Relaxed structures: Zn4SSe3

One point defect at a time was put into Zn4SSe3: Zn-on-S antisite; Cu interstitial. The perfect cell has 32 atoms. Its lattice was held, and the atoms relaxed.

A neutral Zn-on-S antisite in Zn4SSe3 (P3m1), 32-atom cell, relaxed in r2SCAN:
{"group": "P3m1", "cell": {"a": 7.902, "c": 12.985}, "sites": [["S", "3d", 0.1657, 0.3313, 0.0611], ["Se", "1a", 0, 0, 0.3082], ["Se", "1a", 0, 0, 0.8158], ["Se", "1c", "2/3", "1/3", 0.5631], ["Se", "3d", 0.0012, 0.5006, 0.8184], ["Se", "3d", 0.0041, 0.5021, 0.3079], ["Se", "3d", 0.1664, 0.3327, 0.5623], ["Zn", "1a", 0, 0, 0.0044], ["Zn", "1a", 0, 0, 0.4969], ["Zn", "1c", "2/3", "1/3", 0.056], ["Zn", "1c", "2/3", "1/3", 0.2564], ["Zn", "1c", "2/3", "1/3", 0.7533], ["Zn", "3d", 0.0006, 0.5003, 0.498], ["Zn", "3d", 0.0127, 0.5064, 0.0099], ["Zn", "3d", 0.1651, 0.3302, 0.2393], ["Zn", "3d", 0.1672, 0.3344, 0.7517]]}

A neutral Zn-on-S antisite in Zn4SSe3 (P3m1), 32-atom cell, relaxed in PBEsol:
{"group": "P3m1", "cell": {"a": 7.856, "c": 12.907}, "sites": [["S", "3d", 0.1653, 0.3307, 0.0611], ["Se", "1a", 0, 0, 0.3084], ["Se", "1a", 0, 0, 0.8156], ["Se", "1c", "2/3", "1/3", 0.5635], ["Se", "3d", 0.0013, 0.5006, 0.819], ["Se", "3d", 0.0042, 0.5021, 0.3077], ["Se", "3d", 0.1664, 0.3329, 0.5623], ["Zn", "1a", 0, 0, 0.0043], ["Zn", "1a", 0, 0, 0.4971], ["Zn", "1c", "2/3", "1/3", 0.0563], ["Zn", "1c", "2/3", "1/3", 0.2548], ["Zn", "1c", "2/3", "1/3", 0.7536], ["Zn", "3d", 0.0003, 0.5001, 0.4976], ["Zn", "3d", 0.014, 0.507, 0.0102], ["Zn", "3d", 0.1651, 0.3302, 0.2394], ["Zn", "3d", 0.1673, 0.3346, 0.7516]]}

A neutral Zn-on-S antisite in Zn4SSe3 (P3m1), 32-atom cell, relaxed in r2SCAN+D3(BJ)-ATM:
{"group": "P3m1", "cell": {"a": 7.87, "c": 12.936}, "sites": [["S", "3d", 0.1656, 0.3312, 0.0612], ["Se", "1a", 0, 0, 0.3084], ["Se", "1a", 0, 0, 0.8159], ["Se", "1c", "2/3", "1/3", 0.5633], ["Se", "3d", 0.0012, 0.5006, 0.8187], ["Se", "3d", 0.0038, 0.5019, 0.3079], ["Se", "3d", 0.1664, 0.3329, 0.5624], ["Zn", "1a", 0, 0, 0.0045], ["Zn", "1a", 0, 0, 0.497], ["Zn", "1c", "2/3", "1/3", 0.0555], ["Zn", "1c", "2/3", "1/3", 0.2547], ["Zn", "1c", "2/3", "1/3", 0.7533], ["Zn", "3d", 0.0004, 0.5002, 0.4978], ["Zn", "3d", 0.013, 0.5065, 0.0101], ["Zn", "3d", 0.1652, 0.3304, 0.2395], ["Zn", "3d", 0.1672, 0.3344, 0.7517]]}

A neutral Cu interstitial in Zn4SSe3 (P3m1), 32-atom cell, spin-polarized, relaxed in r2SCAN:
{"group": "P3m1", "cell": {"a": 7.902, "c": 12.985}, "sites": [["Cu", "1a", 0, 0, 0.8894], ["S", "1b", "1/3", "2/3", 0.0612], ["S", "3d", 0.3382, 0.1691, 0.0659], ["Se", "1b", "1/3", "2/3", 0.5535], ["Se", "1c", "2/3", "1/3", 0.3132], ["Se", "1c", "2/3", "1/3", 0.8212], ["Se", "3d", 0.1666, 0.3332, 0.3081], ["Se", "3d", 0.1706, 0.3412, 0.8179], ["Se", "3d", 0.3323, 0.1662, 0.5647], ["Zn", "1b", "1/3", "2/3", 0.2408], ["Zn", "1b", "1/3", "2/3", 0.7382], ["Zn", "1c", "2/3", "1/3", 0.0122], ["Zn", "1c", "2/3", "1/3", 0.5006], ["Zn", "3d", 0.1638, 0.3276, 0.0111], ["Zn", "3d", 0.1648, 0.3295, 0.4957], ["Zn", "3d", 0.3356, 0.1678, 0.2448], ["Zn", "3d", 0.3359, 0.1679, 0.7527]]}

A neutral Cu interstitial in Zn4SSe3 (P3m1), 32-atom cell, spin-polarized, relaxed in PBEsol:
{"group": "P3m1", "cell": {"a": 7.856, "c": 12.907}, "sites": [["Cu", "1a", 0, 0, 0.8835], ["S", "1b", "1/3", "2/3", 0.0617], ["S", "3d", 0.3374, 0.1687, 0.0653], ["Se", "1b", "1/3", "2/3", 0.5512], ["Se", "1c", "2/3", "1/3", 0.3134], ["Se", "1c", "2/3", "1/3", 0.8214], ["Se", "3d", 0.1664, 0.3328, 0.308], ["Se", "3d", 0.172, 0.344, 0.819], ["Se", "3d", 0.3323, 0.1661, 0.5658], ["Zn", "1b", "1/3", "2/3", 0.2413], ["Zn", "1b", "1/3", "2/3", 0.7353], ["Zn", "1c", "2/3", "1/3", 0.012], ["Zn", "1c", "2/3", "1/3", 0.5012], ["Zn", "3d", 0.1639, 0.3278, 0.4957], ["Zn", "3d", 0.164, 0.3279, 0.0116], ["Zn", "3d", 0.3343, 0.1671, 0.7542], ["Zn", "3d", 0.3358, 0.1679, 0.2444]]}

A neutral Cu interstitial in Zn4SSe3 (P3m1), 32-atom cell, spin-polarized, relaxed in r2SCAN+D3(BJ)-ATM:
{"group": "P3m1", "cell": {"a": 7.87, "c": 12.936}, "sites": [["Cu", "1a", 0, 0, 0.8894], ["S", "1b", "1/3", "2/3", 0.0612], ["S", "3d", 0.3381, 0.1691, 0.0657], ["Se", "1b", "1/3", "2/3", 0.553], ["Se", "1c", "2/3", "1/3", 0.3133], ["Se", "1c", "2/3", "1/3", 0.8213], ["Se", "3d", 0.1665, 0.3331, 0.3081], ["Se", "3d", 0.171, 0.342, 0.818], ["Se", "3d", 0.3323, 0.1661, 0.5649], ["Zn", "1b", "1/3", "2/3", 0.2408], ["Zn", "1b", "1/3", "2/3", 0.7375], ["Zn", "1c", "2/3", "1/3", 0.0122], ["Zn", "1c", "2/3", "1/3", 0.5008], ["Zn", "3d", 0.1639, 0.3279, 0.0112], ["Zn", "3d", 0.1646, 0.3291, 0.4956], ["Zn", "3d", 0.3356, 0.1678, 0.753], ["Zn", "3d", 0.3358, 0.1679, 0.2447]]}
